Relaxed structures from a DFT study of Ir on W's site in WSe2 (P63/mmc)

They can include metastable forms and reference structures, such as a clean host or a free molecule. Learned potentials proposed many of the starting structures, and made any amorphous part.

A periodic cell (IrSe36W17, charge -3), relaxed in r2SCAN+rVV10:
54
Lattice="9.9001 0 0 4.95 8.5737 0 0 0 13.1509" pbc="T T T"
Se 4.959 0.887 1.553
Se 1.782 0.952 1.629
Se 8.127 0.981 1.628
Se 3.295 3.827 1.635
Se 6.579 3.842 1.617
Se 8.28 6.644 1.583
Se 11.543 6.63 1.599
Se 9.877 3.755 1.688
Se 4.958 6.707 1.652
Ir 9.897 1.153 3.278
W 3.447 1.914 3.288
W 6.435 1.941 3.286
W 4.94 4.774 3.285
W 8.198 4.807 3.292
W 11.558 4.79 3.297
W 6.736 7.621 3.285
W 9.907 7.567 3.288
W 13.092 7.626 3.286
Se 1.773 0.955 4.939
Se 8.133 0.991 4.931
Se 3.302 3.828 4.947
Se 9.878 3.773 4.912
Se 4.958 6.708 4.921
Se 4.958 0.883 5.022
Se 6.577 3.843 4.954
Se 8.276 6.65 4.992
Se 11.546 6.638 4.979
Se 3.301 1.908 8.203
Se 6.6 1.907 8.201
Se 9.898 1.907 8.194
Se 4.946 4.769 8.191
Se 8.249 4.758 8.188
Se 11.542 4.756 8.179
Se 6.596 7.616 8.196
Se 9.903 7.618 8.2
Se 13.195 7.618 8.196
W 1.654 0.953 9.863
W 4.958 0.96 9.867
W 8.255 0.957 9.864
W 3.294 3.824 9.863
W 6.602 3.818 9.863
W 9.904 3.823 9.863
W 4.953 6.674 9.864
W 8.25 6.662 9.861
W 11.555 6.652 9.863
Se 3.298 1.908 11.528
Se 6.603 1.906 11.532
Se 9.899 1.904 11.529
Se 4.945 4.766 11.533
Se 8.248 4.758 11.538
Se 11.539 4.757 11.545
Se 6.6 7.617 11.53
Se 9.899 7.612 11.525
Se 13.194 7.619 11.531

A periodic cell (IrSe76W37, charge -2, atomic moments summing to 0.9 μB), relaxed in r2SCAN+rVV10:
114
Lattice="-11.5501 -8.5737 0 -13.2001 5.7158 0 -6.6001 0 -13.1509" pbc="T T T"
Se -18.164 -4.548 -11.724
Se -21.485 -4.742 -11.555
Se -14.831 -4.745 -11.557
Se -19.826 -1.807 -11.588
Se -16.501 -1.817 -11.59
Se -24.76 -4.735 -11.527
Se -26.377 -1.901 -11.545
Se -23.1 -1.857 -11.539
Se -13.216 -1.867 -11.534
Se -9.926 -1.876 -11.518
Se -24.757 0.982 -11.533
Se -21.459 1.017 -11.524
Se -18.173 1.021 -11.53
Se -14.866 0.994 -11.535
Se -11.599 0.96 -11.546
Se -16.503 3.845 -11.523
Se -19.817 3.893 -11.455
Se -16.486 -7.534 -11.4
Se -8.292 1.036 -11.401
W -19.828 -3.73 -9.979
W -16.485 -3.735 -9.98
W -26.399 -3.792 -9.852
W -23.102 -3.767 -9.88
W -13.213 -3.774 -9.879
W -24.754 -0.93 -9.871
W -21.449 -0.895 -9.879
W -18.161 -0.913 -9.904
W -14.879 -0.911 -9.88
W -11.58 -0.928 -9.853
W -23.127 1.932 -9.856
W -16.504 1.938 -9.862
W -13.218 1.925 -9.864
W -14.725 -6.612 -9.845
W -8.367 -0.93 -9.796
W -19.815 1.948 -9.847
W -10.049 1.957 -9.844
W -18.062 4.787 -9.8
Ir -18.167 -7.344 -9.62
Se -18.16 -4.969 -8.535
Se -21.426 -4.695 -8.24
Se -14.89 -4.698 -8.239
Se -11.579 -4.742 -8.204
Se -26.345 -1.893 -8.167
Se -23.09 -1.865 -8.214
Se -19.791 -1.895 -8.243
Se -16.534 -1.904 -8.242
Se -13.24 -1.879 -8.207
Se -9.974 -1.922 -8.158
Se -21.463 0.985 -8.195
Se -18.162 0.972 -8.21
Se -14.87 0.971 -8.201
Se -11.626 0.965 -8.162
Se -19.812 3.838 -8.176
Se -16.456 3.795 -8.158
Se -13.183 3.84 -8.204
Se -16.316 -7.644 -8.079
Se -8.462 0.927 -8.075
Se -18.148 -6.668 -4.966
Se -14.842 -6.664 -4.954
Se -11.547 -6.663 -4.952
Se -23.099 -3.807 -4.954
Se -19.797 -3.812 -4.964
Se -16.501 -3.812 -4.966
Se -13.197 -3.809 -4.958
Se -9.9 -3.81 -4.954
Se -21.449 -0.953 -4.959
Se -18.149 -0.951 -4.963
Se -14.847 -0.951 -4.957
Se -11.55 -0.951 -4.952
Se -8.249 -0.954 -4.957
Se -4.945 -0.954 -4.958
Se -19.798 1.907 -4.959
Se -16.497 1.908 -4.955
Se -13.199 1.911 -4.952
Se -9.902 1.911 -4.954
Se -14.845 4.766 -4.951
W -13.195 -7.618 -3.287
W -21.448 -4.758 -3.29
W -18.147 -4.762 -3.297
W -14.849 -4.758 -3.294
W -11.549 -4.758 -3.284
W -8.247 -4.763 -3.295
W -23.098 -1.902 -3.289
W -19.798 -1.905 -3.296
W -16.5 -1.906 -3.298
W -13.199 -1.907 -3.29
W -9.897 -1.905 -3.289
W -6.596 -1.904 -3.294
W -18.148 0.954 -3.294
W -14.848 0.955 -3.291
W -11.55 0.956 -3.289
W -8.247 0.954 -3.297
W -4.947 0.954 -3.296
W -16.495 3.813 -3.289
W -13.198 3.815 -3.285
Se -14.848 -6.665 -1.626
Se -11.546 -6.664 -1.619
Se -23.096 -3.805 -1.62
Se -19.795 -3.809 -1.631
Se -16.5 -3.808 -1.63
Se -13.201 -3.809 -1.621
Se -9.895 -3.809 -1.622
Se -6.597 -3.809 -1.629
Se -21.446 -0.952 -1.626
Se -18.147 -0.952 -1.631
Se -14.852 -0.952 -1.631
Se -11.548 -0.952 -1.625
Se -8.246 -0.95 -1.63
Se -4.947 -0.95 -1.628
Se -16.499 1.906 -1.627
Se -13.199 1.908 -1.622
Se -9.896 1.908 -1.628
Se -6.597 1.906 -1.632
Se -14.848 4.769 -1.619

A periodic cell (IrSe36W17, charge -2, atomic moments summing to 0.8 μB), relaxed in r2SCAN+rVV10:
54
Lattice="9.9001 0 0 4.95 8.5737 0 0 0 13.1509" pbc="T T T"
Se 1.807 0.844 1.51
Se 11.554 6.704 1.472
Se 4.993 0.916 1.582
Se 6.556 3.861 1.577
Se 8.301 6.632 1.587
Se 4.948 6.682 1.621
Se 8.248 1.004 1.678
Se 9.915 3.724 1.749
Se 3.236 3.793 1.652
Ir 10.111 1.495 3.23
W 3.331 1.817 3.261
W 6.495 2.005 3.266
W 4.932 4.76 3.267
W 8.16 4.782 3.28
W 11.547 4.985 3.277
W 6.681 7.607 3.259
W 9.987 7.569 3.268
W 13.095 7.566 3.264
Se 8.266 1.027 4.83
Se 4.989 0.919 4.947
Se 3.238 3.791 4.883
Se 9.915 3.784 4.854
Se 4.947 6.688 4.909
Se 8.294 6.651 4.948
Se 1.787 0.865 4.989
Se 6.55 3.86 4.964
Se 11.565 6.723 5.065
Se 3.302 1.912 8.178
Se 6.6 1.911 8.173
Se 9.902 1.91 8.169
Se 4.947 4.769 8.169
Se 8.248 4.762 8.168
Se 11.543 4.766 8.162
Se 6.598 7.618 8.177
Se 9.9 7.626 8.176
Se 13.2 7.629 8.172
W 1.654 0.957 9.837
W 4.96 0.961 9.84
W 8.255 0.967 9.838
W 3.296 3.828 9.838
W 6.6 3.817 9.839
W 9.904 3.821 9.837
W 4.952 6.674 9.839
W 8.255 6.668 9.838
W 11.554 6.667 9.837
Se 3.301 1.913 11.499
Se 6.604 1.911 11.508
Se 9.903 1.91 11.504
Se 4.944 4.769 11.506
Se 8.25 4.762 11.509
Se 11.543 4.767 11.512
Se 6.601 7.62 11.502
Se 9.901 7.621 11.501
Se 13.199 7.629 11.504

A periodic cell (IrSe76W37, atomic moments summing to 0.9 μB), relaxed in r2SCAN+rVV10:
114
Lattice="-11.5501 -8.5737 0 -13.2001 5.7158 0 -6.6001 0 -13.1509" pbc="T T T"
Se -18.162 -4.696 -11.56
Se -9.891 -1.965 -11.554
Se -11.528 0.876 -11.552
Se -16.469 3.731 -11.563
Se -16.534 -7.731 -11.458
Se -24.742 -4.831 -11.52
Se -21.443 -4.816 -11.524
Se -14.861 -4.835 -11.519
Se -26.401 -1.98 -11.536
Se -23.109 -1.969 -11.529
Se -13.18 -1.972 -11.52
Se -19.802 -1.921 -11.541
Se -16.48 -1.936 -11.534
Se -24.753 0.889 -11.524
Se -21.466 0.883 -11.525
Se -18.132 0.889 -11.525
Se -14.827 0.891 -11.525
Se -19.791 3.683 -11.547
Se -8.111 0.933 -11.394
W -14.829 -6.758 -9.863
Ir -17.996 -6.469 -9.862
W -26.405 -3.88 -9.863
W -23.094 -3.869 -9.863
W -13.203 -3.881 -9.863
W -19.829 -3.794 -9.863
W -16.506 -3.822 -9.862
W -8.219 -1.138 -9.862
W -24.761 -1.02 -9.863
W -21.458 -1.014 -9.863
W -18.14 -1.006 -9.862
W -14.83 -1.011 -9.863
W -11.519 -1.01 -9.863
W -19.8 1.821 -9.863
W -13.168 1.827 -9.863
W -23.111 1.86 -9.862
W -16.474 1.857 -9.862
W -9.95 1.853 -9.862
W -18.137 4.538 -9.863
Se -16.534 -7.731 -8.268
Se -8.111 0.933 -8.332
Se -21.442 -4.815 -8.201
Se -14.861 -4.835 -8.206
Se -11.552 -4.827 -8.201
Se -18.162 -4.696 -8.164
Se -26.401 -1.98 -8.189
Se -23.109 -1.969 -8.197
Se -13.18 -1.972 -8.205
Se -9.891 -1.965 -8.171
Se -19.802 -1.921 -8.184
Se -16.48 -1.936 -8.191
Se -21.466 0.883 -8.2
Se -18.132 0.889 -8.2
Se -14.827 0.891 -8.2
Se -11.529 0.876 -8.173
Se -19.79 3.682 -8.178
Se -16.469 3.731 -8.162
Se -13.192 3.743 -8.206
Se -18.147 -6.668 -4.952
Se -14.85 -6.67 -4.952
Se -11.549 -6.668 -4.951
Se -19.8 -3.81 -4.95
Se -16.499 -3.81 -4.95
Se -13.201 -3.812 -4.951
Se -9.899 -3.812 -4.951
Se -14.85 -0.952 -4.951
Se -11.55 -0.954 -4.953
Se -4.948 -0.952 -4.951
Se -8.248 -0.95 -4.956
Se -19.8 1.902 -4.951
Se -9.897 1.905 -4.955
Se -23.102 -3.811 -4.949
Se -21.451 -0.953 -4.949
Se -18.15 -0.952 -4.948
Se -16.501 1.905 -4.949
Se -13.201 1.907 -4.95
Se -14.849 4.763 -4.948
W -13.198 -7.621 -3.287
W -21.45 -4.764 -3.288
W -18.149 -4.764 -3.288
W -14.849 -4.765 -3.287
W -11.549 -4.763 -3.288
W -8.25 -4.765 -3.286
W -23.1 -1.905 -3.286
W -19.8 -1.905 -3.286
W -16.499 -1.905 -3.286
W -13.2 -1.905 -3.289
W -9.899 -1.905 -3.291
W -6.6 -1.906 -3.29
W -18.15 0.953 -3.285
W -14.85 0.952 -3.287
W -11.549 0.952 -3.291
W -8.248 0.953 -3.289
W -4.949 0.953 -3.286
W -16.499 3.811 -3.285
W -13.2 3.81 -3.284
Se -14.847 -6.67 -1.622
Se -11.549 -6.667 -1.623
Se -23.099 -3.81 -1.622
Se -19.8 -3.811 -1.624
Se -16.5 -3.812 -1.624
Se -13.2 -3.809 -1.625
Se -9.9 -3.808 -1.625
Se -6.601 -3.81 -1.623
Se -21.451 -0.954 -1.62
Se -18.15 -0.953 -1.622
Se -14.849 -0.953 -1.624
Se -11.548 -0.952 -1.627
Se -8.249 -0.952 -1.627
Se -4.951 -0.954 -1.624
Se -16.499 1.905 -1.622
Se -13.198 1.902 -1.623
Se -9.899 1.904 -1.626
Se -6.599 1.905 -1.624
Se -14.849 4.767 -1.619

A periodic cell (IrSe76W37, atomic moments summing to 0.8 μB), relaxed in r2SCAN+rVV10:
114
Lattice="-11.5501 -8.5737 0 -13.2001 5.7158 0 -6.6001 0 -13.1509" pbc="T T T"
Se -16.496 -7.712 -11.567
Se -18.168 -4.64 -11.561
Se -26.408 -1.932 -11.552
Se -9.913 -1.927 -11.56
Se -19.809 3.722 -11.57
Se -16.48 3.776 -11.573
Se -24.737 -4.777 -11.533
Se -21.426 -4.773 -11.51
Se -14.896 -4.79 -11.524
Se -23.117 -1.923 -11.536
Se -19.82 -1.868 -11.53
Se -16.492 -1.878 -11.526
Se -13.195 -1.923 -11.534
Se -24.774 0.933 -11.533
Se -21.479 0.934 -11.534
Se -18.139 0.941 -11.541
Se -14.827 0.947 -11.539
Se -11.513 0.939 -11.538
Se -8.126 0.918 -11.435
W -14.862 -6.718 -9.896
W -26.41 -3.829 -9.882
W -23.097 -3.818 -9.866
W -16.547 -3.777 -9.859
W -13.226 -3.831 -9.873
W -8.23 -1.105 -9.872
W -24.772 -0.976 -9.872
W -21.482 -0.956 -9.866
W -11.537 -0.967 -9.871
W -18.154 -0.937 -9.865
W -14.829 -0.95 -9.872
W -23.129 1.902 -9.871
W -19.804 1.867 -9.875
W -16.479 1.9 -9.876
W -13.176 1.89 -9.874
W -9.882 1.874 -9.862
W -18.169 4.62 -9.908
Ir -18.317 -6.284 -9.782
W -19.783 -3.741 -9.843
Se -16.635 -7.632 -8.37
Se -8.189 0.911 -8.258
Se -21.443 -4.773 -8.205
Se -14.887 -4.806 -8.225
Se -11.576 -4.783 -8.212
Se -26.43 -1.931 -8.213
Se -23.124 -1.919 -8.2
Se -16.483 -1.867 -8.205
Se -13.195 -1.924 -8.21
Se -9.912 -1.929 -8.181
Se -19.824 -1.845 -8.187
Se -21.477 0.943 -8.208
Se -11.531 0.936 -8.202
Se -18.135 0.952 -8.204
Se -14.83 0.953 -8.209
Se -19.788 3.734 -8.196
Se -16.499 3.797 -8.202
Se -13.201 3.797 -8.215
Se -18.16 -4.564 -8.083
Se -18.149 -6.666 -4.953
Se -14.852 -6.67 -4.955
Se -11.55 -6.669 -4.953
Se -23.101 -3.811 -4.952
Se -13.202 -3.812 -4.953
Se -9.9 -3.811 -4.953
Se -21.451 -0.953 -4.951
Se -14.851 -0.952 -4.953
Se -11.55 -0.952 -4.955
Se -8.249 -0.951 -4.955
Se -4.95 -0.95 -4.955
Se -19.801 1.903 -4.952
Se -16.501 1.906 -4.953
Se -13.2 1.906 -4.954
Se -9.898 1.907 -4.955
Se -14.851 4.763 -4.954
Se -19.803 -3.807 -4.947
Se -16.498 -3.809 -4.948
Se -18.15 -0.953 -4.949
W -13.2 -7.621 -3.291
W -21.452 -4.763 -3.287
W -18.15 -4.762 -3.288
W -14.849 -4.766 -3.288
W -11.55 -4.763 -3.29
W -8.25 -4.764 -3.289
W -23.1 -1.905 -3.288
W -19.801 -1.903 -3.285
W -16.499 -1.904 -3.286
W -13.2 -1.904 -3.291
W -9.9 -1.904 -3.292
W -6.6 -1.905 -3.291
W -18.15 0.953 -3.288
W -14.85 0.953 -3.291
W -11.549 0.952 -3.292
W -8.249 0.954 -3.291
W -4.949 0.954 -3.289
W -16.5 3.812 -3.29
W -13.201 3.811 -3.291
Se -14.847 -6.67 -1.623
Se -11.551 -6.668 -1.626
Se -23.103 -3.811 -1.624
Se -19.801 -3.811 -1.624
Se -16.499 -3.811 -1.624
Se -13.2 -3.809 -1.627
Se -9.9 -3.809 -1.627
Se -6.601 -3.81 -1.626
Se -21.453 -0.953 -1.622
Se -18.15 -0.951 -1.623
Se -14.849 -0.951 -1.626
Se -11.549 -0.952 -1.628
Se -8.249 -0.952 -1.628
Se -4.95 -0.952 -1.627
Se -16.499 1.907 -1.627
Se -13.2 1.904 -1.628
Se -9.9 1.904 -1.627
Se -6.599 1.906 -1.626
Se -14.85 4.765 -1.626

A periodic cell (IrSe36W17, atomic moments summing to 0.9 μB), relaxed in r2SCAN+rVV10:
54
Lattice="9.9001 0 0 4.95 8.5737 0 0 0 13.1509" pbc="T T T"
Se 1.846 0.822 1.412
Se 8.153 0.982 1.522
Se 4.964 0.938 1.565
Se 3.215 3.837 1.634
Se 6.584 3.872 1.608
Se 8.319 6.608 1.57
Se 11.541 6.642 1.602
Se 4.951 6.67 1.58
Se 9.852 3.684 1.832
Ir 10.042 1.44 2.996
W 3.275 1.861 3.22
W 6.511 1.976 3.238
W 6.696 7.61 3.195
W 13.174 7.676 3.212
W 4.914 4.769 3.258
W 9.912 7.611 3.262
W 8.174 4.83 3.35
W 11.493 4.815 3.353
Se 8.308 1.111 4.771
Se 1.665 0.937 4.853
Se 4.939 0.952 4.909
Se 3.258 3.798 4.917
Se 4.96 6.73 4.858
Se 11.596 6.763 4.938
Se 6.539 3.837 4.956
Se 8.255 6.737 4.965
Se 9.863 4.072 5.116
Se 3.3 1.903 8.174
Se 6.603 1.904 8.174
Se 9.903 1.903 8.174
Se 4.948 4.766 8.172
Se 8.247 4.762 8.17
Se 11.55 4.764 8.166
Se 6.599 7.62 8.177
Se 9.903 7.621 8.172
Se 13.203 7.623 8.174
W 1.657 0.957 9.837
W 4.959 0.957 9.833
W 8.259 0.959 9.836
W 3.305 3.818 9.832
W 6.604 3.817 9.834
W 9.908 3.817 9.827
W 4.955 6.673 9.835
W 8.259 6.67 9.831
W 11.559 6.672 9.832
Se 3.305 1.908 11.491
Se 6.6 1.906 11.492
Se 9.902 1.907 11.495
Se 4.947 4.762 11.495
Se 8.254 4.759 11.492
Se 11.547 4.761 11.492
Se 6.603 7.613 11.492
Se 9.903 7.617 11.491
Se 13.199 7.62 11.497

A periodic cell (IrSe76W37, atomic moments summing to 0.9 μB), relaxed in r2SCAN+rVV10:
114
Lattice="-11.5501 -8.5737 0 -13.2001 5.7158 0 -6.6001 0 -13.1509" pbc="T T T"
Se -29.494 -2.031 -11.719
Se -9.919 -1.918 -11.564
Se -11.572 0.94 -11.564
Se -8.333 0.938 -11.61
Se -16.428 3.744 -11.581
Se -19.789 3.799 -11.571
Se -24.714 -4.765 -11.542
Se -14.926 -4.753 -11.487
Se -21.421 -4.719 -11.497
Se -26.348 -1.914 -11.541
Se -23.089 -1.89 -11.527
Se -19.794 -1.894 -11.501
Se -16.518 -1.919 -11.495
Se -13.211 -1.925 -11.528
Se -18.147 0.945 -11.539
Se -14.834 0.937 -11.542
Se -24.77 0.959 -11.534
Se -21.46 0.967 -11.543
Se -18.181 -4.889 -11.283
Ir -17.996 -7.158 -10.125
W -14.845 -6.726 -9.899
W -26.376 -3.837 -9.888
W -23.097 -3.793 -9.857
W -13.218 -3.828 -9.859
W -11.545 -0.955 -9.882
W -24.737 -0.937 -9.867
W -21.456 -0.914 -9.86
W -14.844 -0.944 -9.864
W -8.275 -0.936 -9.926
W -23.11 1.921 -9.878
W -19.797 1.916 -9.892
W -16.483 1.891 -9.881
W -13.187 1.903 -9.876
W -9.975 1.935 -9.885
W -18.056 4.735 -9.942
W -16.537 -3.758 -9.757
W -19.834 -3.724 -9.76
W -18.153 -0.927 -9.839
Se -16.471 -7.657 -8.274
Se -8.189 1.06 -8.346
Se -19.784 3.847 -8.271
Se -21.472 -4.757 -8.175
Se -14.879 -4.8 -8.194
Se -11.552 -4.753 -8.2
Se -26.384 -1.924 -8.227
Se -23.098 -1.882 -8.194
Se -13.194 -1.912 -8.21
Se -9.877 -1.877 -8.221
Se -16.485 -1.83 -8.161
Se -11.556 0.937 -8.2
Se -21.452 0.996 -8.21
Se -18.153 0.993 -8.205
Se -14.833 0.96 -8.207
Se -16.474 3.791 -8.222
Se -13.193 3.806 -8.205
Se -19.824 -1.807 -8.15
Se -18.176 -4.499 -7.989
Se -18.149 -6.665 -4.961
Se -14.85 -6.668 -4.957
Se -11.55 -6.669 -4.956
Se -23.1 -3.809 -4.958
Se -19.803 -3.809 -4.958
Se -16.496 -3.808 -4.957
Se -13.201 -3.811 -4.956
Se -9.902 -3.809 -4.959
Se -21.452 -0.951 -4.957
Se -18.148 -0.952 -4.958
Se -14.848 -0.953 -4.955
Se -11.551 -0.954 -4.958
Se -8.25 -0.95 -4.963
Se -4.95 -0.951 -4.961
Se -19.801 1.907 -4.961
Se -16.501 1.905 -4.958
Se -13.201 1.904 -4.959
Se -9.898 1.903 -4.961
Se -14.851 4.764 -4.959
W -13.199 -7.622 -3.292
W -21.449 -4.765 -3.295
W -18.149 -4.759 -3.298
W -14.849 -4.761 -3.291
W -11.55 -4.763 -3.294
W -8.252 -4.759 -3.297
W -23.1 -1.905 -3.292
W -19.799 -1.904 -3.297
W -16.498 -1.905 -3.292
W -13.198 -1.907 -3.291
W -9.899 -1.905 -3.296
W -6.601 -1.904 -3.298
W -18.152 0.954 -3.295
W -14.849 0.953 -3.294
W -11.549 0.952 -3.296
W -8.248 0.952 -3.297
W -4.951 0.953 -3.296
W -16.501 3.811 -3.296
W -13.201 3.809 -3.298
Se -14.852 -6.668 -1.633
Se -11.549 -6.668 -1.627
Se -23.101 -3.817 -1.636
Se -19.8 -3.809 -1.633
Se -16.5 -3.81 -1.629
Se -13.196 -3.812 -1.626
Se -9.902 -3.81 -1.629
Se -6.603 -3.809 -1.632
Se -18.15 -0.951 -1.631
Se -14.849 -0.952 -1.629
Se -11.548 -0.953 -1.63
Se -8.249 -0.953 -1.632
Se -4.952 -0.953 -1.633
Se -21.446 -0.948 -1.635
Se -16.501 1.906 -1.633
Se -13.199 1.905 -1.632
Se -9.899 1.903 -1.634
Se -6.6 1.908 -1.633
Se -14.851 4.761 -1.632

A periodic cell (IrSe36W17, charge +2, net moment 1 μB), relaxed in HSE06:
54
Lattice="9.9001 0 0 4.95 8.5737 0 0 0 13.1509" pbc="T T T"
Se 4.942 0.956 1.623
Se 3.28 3.791 1.641
Se 6.617 3.793 1.637
Se 9.89 3.902 1.616
Se 4.944 6.614 1.617
Se 8.259 6.688 1.594
Se 11.53 6.689 1.611
Se 1.57 0.937 1.713
Se 8.321 0.947 1.71
W 3.297 1.881 3.291
W 6.582 1.886 3.29
Ir 9.894 2.103 3.29
W 4.946 4.733 3.289
W 8.255 4.817 3.29
W 11.523 4.797 3.289
W 6.598 7.504 3.289
W 13.194 7.521 3.287
W 9.886 7.636 3.289
Se 1.571 0.935 4.869
Se 8.321 0.944 4.868
Se 3.281 3.792 4.937
Se 6.617 3.793 4.942
Se 4.943 0.955 4.956
Se 9.891 3.901 4.963
Se 4.944 6.612 4.96
Se 8.259 6.687 4.986
Se 11.532 6.689 4.967
Se 3.298 1.899 8.214
Se 6.6 1.899 8.213
Se 9.9 1.902 8.215
Se 4.95 4.757 8.216
Se 8.249 4.76 8.216
Se 11.55 4.76 8.215
Se 6.599 7.619 8.215
Se 9.899 7.619 8.217
Se 13.201 7.618 8.215
W 1.654 0.954 9.865
W 4.955 0.955 9.865
W 8.255 0.954 9.864
W 3.304 3.809 9.864
W 6.606 3.809 9.864
W 9.905 3.812 9.864
W 4.955 6.67 9.865
W 8.254 6.671 9.864
W 11.555 6.67 9.864
Se 3.298 1.9 11.516
Se 6.601 1.9 11.515
Se 9.899 1.903 11.513
Se 4.95 4.757 11.512
Se 8.249 4.76 11.512
Se 11.55 4.76 11.513
Se 6.599 7.619 11.515
Se 9.9 7.618 11.512
Se 13.2 7.618 11.514

A periodic cell (IrSe36W17, charge +1), relaxed in HSE06:
54
Lattice="9.9001 0 0 4.95 8.5737 0 0 0 13.1509" pbc="T T T"
Se 4.945 0.962 1.619
Se 3.273 3.783 1.649
Se 6.635 3.784 1.648
Se 9.897 3.951 1.6
Se 4.949 6.571 1.602
Se 8.256 6.708 1.593
Se 11.54 6.708 1.607
Se 1.543 0.932 1.738
Se 8.374 0.943 1.746
W 3.3 1.871 3.288
W 6.588 1.876 3.287
Ir 9.915 2.193 3.289
W 4.95 4.72 3.288
W 8.271 4.846 3.288
W 11.519 4.821 3.288
W 6.562 7.46 3.288
W 13.233 7.478 3.286
W 9.887 7.651 3.288
Se 1.547 0.931 4.841
Se 8.37 0.942 4.83
Se 3.274 3.783 4.926
Se 6.635 3.783 4.927
Se 4.947 0.962 4.956
Se 9.897 3.954 4.977
Se 4.948 6.571 4.972
Se 8.257 6.709 4.983
Se 11.541 6.709 4.967
Se 3.297 1.898 8.212
Se 6.601 1.897 8.213
Se 9.899 1.901 8.214
Se 4.949 4.752 8.215
Se 8.247 4.758 8.217
Se 11.55 4.758 8.215
Se 6.598 7.617 8.215
Se 9.899 7.618 8.217
Se 13.201 7.616 8.214
W 1.652 0.953 9.865
W 4.954 0.954 9.864
W 8.256 0.952 9.864
W 3.304 3.806 9.864
W 6.604 3.805 9.865
W 9.904 3.81 9.864
W 4.955 6.665 9.864
W 8.253 6.669 9.865
W 11.556 6.669 9.864
Se 3.297 1.898 11.516
Se 6.601 1.897 11.516
Se 9.899 1.901 11.515
Se 4.949 4.752 11.513
Se 8.248 4.758 11.512
Se 11.55 4.758 11.513
Se 6.597 7.616 11.514
Se 9.901 7.617 11.512
Se 13.201 7.615 11.514

A periodic cell (IrSe36W17, net moment 1 μB), relaxed in HSE06:
54
Lattice="9.9001 0 0 4.95 8.5737 0 0 0 13.1509" pbc="T T T"
Se 4.953 0.933 1.566
Se 9.896 3.955 1.587
Se 4.953 6.58 1.605
Se 8.254 6.702 1.609
Se 11.545 6.701 1.619
Se 3.278 3.775 1.655
Se 6.628 3.784 1.655
Se 1.553 0.963 1.757
Se 8.353 0.966 1.762
W 3.378 1.845 3.288
W 6.516 1.859 3.289
Ir 9.903 2.203 3.288
W 4.947 4.723 3.288
W 8.268 4.83 3.288
W 11.527 4.807 3.288
W 6.561 7.479 3.288
W 13.238 7.485 3.287
W 9.889 7.66 3.288
Se 1.553 0.962 4.821
Se 8.352 0.964 4.815
Se 3.278 3.775 4.92
Se 6.628 3.785 4.921
Se 4.951 0.932 5.011
Se 9.896 3.955 4.989
Se 4.952 6.58 4.969
Se 8.254 6.702 4.968
Se 11.546 6.701 4.957
Se 3.297 1.897 8.212
Se 6.601 1.897 8.213
Se 9.899 1.901 8.212
Se 4.949 4.753 8.213
Se 8.247 4.758 8.216
Se 11.551 4.758 8.215
Se 6.597 7.617 8.213
Se 9.9 7.617 8.216
Se 13.202 7.617 8.213
W 1.652 0.953 9.864
W 4.954 0.953 9.864
W 8.257 0.952 9.864
W 3.305 3.806 9.864
W 6.603 3.806 9.864
W 9.904 3.809 9.864
W 4.954 6.665 9.864
W 8.253 6.669 9.864
W 11.556 6.669 9.864
Se 3.297 1.897 11.517
Se 6.602 1.897 11.516
Se 9.899 1.9 11.516
Se 4.949 4.753 11.515
Se 8.247 4.758 11.512
Se 11.552 4.758 11.513
Se 6.597 7.616 11.515
Se 9.901 7.615 11.512
Se 13.202 7.615 11.515

A periodic cell (IrSe36W17, charge -1), relaxed in HSE06:
54
Lattice="9.9001 0 0 4.95 8.5737 0 0 0 13.1509" pbc="T T T"
Se 1.89 0.775 1.435
Se 4.995 0.911 1.619
Se 8.184 0.989 1.604
Se 8.338 6.548 1.639
Se 4.945 6.655 1.647
Se 3.191 3.799 1.692
Se 6.541 3.863 1.658
Se 11.559 6.624 1.656
Se 9.836 3.617 1.921
Ir 10.114 1.343 3.049
W 6.726 7.587 3.232
W 3.283 1.802 3.256
W 6.508 1.995 3.286
W 4.889 4.746 3.303
W 9.933 7.579 3.306
W 13.172 7.669 3.264
W 8.134 4.77 3.404
W 11.472 4.794 3.39
Se 8.357 1.149 4.771
Se 1.701 0.882 4.896
Se 4.959 0.928 4.942
Se 3.227 3.758 4.937
Se 4.963 6.715 4.884
Se 6.486 3.833 5.004
Se 8.263 6.697 4.985
Se 11.605 6.736 4.976
Se 9.837 4.016 5.148
Se 3.294 1.9 8.208
Se 6.596 1.901 8.207
Se 9.896 1.899 8.207
Se 4.938 4.762 8.206
Se 8.241 4.757 8.204
Se 11.544 4.76 8.201
Se 6.593 7.616 8.21
Se 9.898 7.616 8.207
Se 13.195 7.621 8.206
W 1.65 0.951 9.862
W 4.951 0.952 9.858
W 8.251 0.954 9.861
W 3.295 3.813 9.858
W 6.595 3.813 9.859
W 9.899 3.811 9.853
W 4.946 6.668 9.859
W 8.25 6.663 9.856
W 11.551 6.666 9.858
Se 3.299 1.903 11.508
Se 6.594 1.903 11.509
Se 9.896 1.903 11.513
Se 4.939 4.759 11.512
Se 8.247 4.754 11.509
Se 11.539 4.756 11.512
Se 6.596 7.608 11.507
Se 9.896 7.612 11.508
Se 13.193 7.617 11.512
